Tetragonal BaHg2P2 from first principles

This crystal was derived from BaZn2P2 (I4/mmm) by replacing Zn by Hg.

Structure relaxed by PBEsol in the program GPAW. Relaxed separately: the machine-learned potential PET-MAD-S 1.6.

Computing times, on virtual CPUs of a shared server
Method | k-points | One run
PBEsol (GPAW) | 10×10×10 | 2.6 min on 4 CPUs
PET-MAD-S 1.6 | n/a | under 1 s on 1 CPU
One run is the wall time to compute the 5-atom cell from scratch, at fixed geometry with those k-points, plus any analysis of its bands, orbitals and charges, which differs between methods.

A machine-learned potential finds that this structure, once disturbed, distorts and gains at least 14 meV per atom. The density of states is a broadened average over interpolated bands, and can be 20% or more from the value at the Fermi level itself. The formation energy's elemental references include orthorhombic P.

The crystal is tetragonal, I4/mmm (No. 139), with a = 4.470 Å, c = 12.123 Å. Its sites are P 4e (0, 0, 0.4118); Hg 4d (0, 1/2, 1/4); Ba 2a (0, 0, 0).

Property | Method and value
Formation energy (eV/atom) | PBEsol gives −0.414, PET-MAD-S 1.6 gives −0.432
Volume per atom (Å³) | PBEsol gives 24.22, PET-MAD-S 1.6 gives 26.43
Density of states at E_F (states/eV per atom) | PBEsol gives 0.37

It has no band gap in PBEsol. Local-orbital PW91 in the program SIESTA disagrees on the formation energy, giving −0.592 eV/atom.

At 0 K, PET-MAD-S 1.6 finds almost no stiffness against one strain.